AgAl6Sn (P4/mmm)

This crystal was built from AgGa6Sn (P4/mmm) by replacing Ga by Al.

How was it computed?
We optimised the atoms and lattice with plane-wave r2SCAN in VASP, keeping the symmetry. For comparison we relaxed it with PBEsol (VASP), the machine-learned potential PET-MAD-S 1.6 and GAM (VASP).

Computing times, on virtual CPUs of a shared Intel Xeon server
Method | k-points | One run
r2SCAN (VASP) | 9×9×5 | 2.3 min on 1 CPU
PBEsol (VASP) | 9×9×5 | 83 s on 1 CPU
GAM (VASP) | 9×9×5 | 2 min on 1 CPU
PET-MAD-S 1.6 | n/a | under 1 s on 1 CPU
One run is the wall time to compute the 8-atom cell from scratch, at fixed geometry with those k-points, plus any analysis of its bands, orbitals and charges, which differs between methods.

In a related crystal, the density of states at E_F still moved on a denser k-mesh. GAM is a nonseparable gradient functional of the Minnesota family, made for molecules, including those with transition metals. The density of states is a broadened average over interpolated bands, and can be 20% or more from the value at the Fermi level itself.

Where are the atoms?
data_AgAl6Sn
_symmetry_space_group_name_H-M 'P4/mmm'
_symmetry_Int_Tables_number 123
_cell_length_a 4.168
_cell_length_b 4.168
_cell_length_c 8.045
_cell_angle_alpha 90
_cell_angle_beta 90
_cell_angle_gamma 90
loop_
_atom_site_label
_atom_site_fract_x
_atom_site_fract_y
_atom_site_fract_z
Al1 0.5 0.5 0
Al2 0.5 0.5 0.5
Al3 0 0.5 0.2365
Ag1 0 0 0
Sn1 0 0 0.5

What is known of its stability?
At 0 K, PET-MAD-S 1.6 finds no imaginary vibration in a supercell of 32 atoms. In r2SCAN it is unstable against its elements.

What does the calculation predict?
Formation energy (eV/atom): r2SCAN gives 0.155, PBEsol gives 0.076, PET-MAD-S 1.6 gives 0.096, GAM gives 0.165
Volume per atom (Å³): r2SCAN gives 17.47, PBEsol gives 17.63, PET-MAD-S 1.6 gives 17.27, GAM gives 17.03
Bulk modulus (GPa): PET-MAD-S 1.6 gives 82
Density of states at E_F (states/eV per atom): r2SCAN gives 0.39, PBEsol gives 0.44, GAM gives 0.41

It has no band gap in r2SCAN.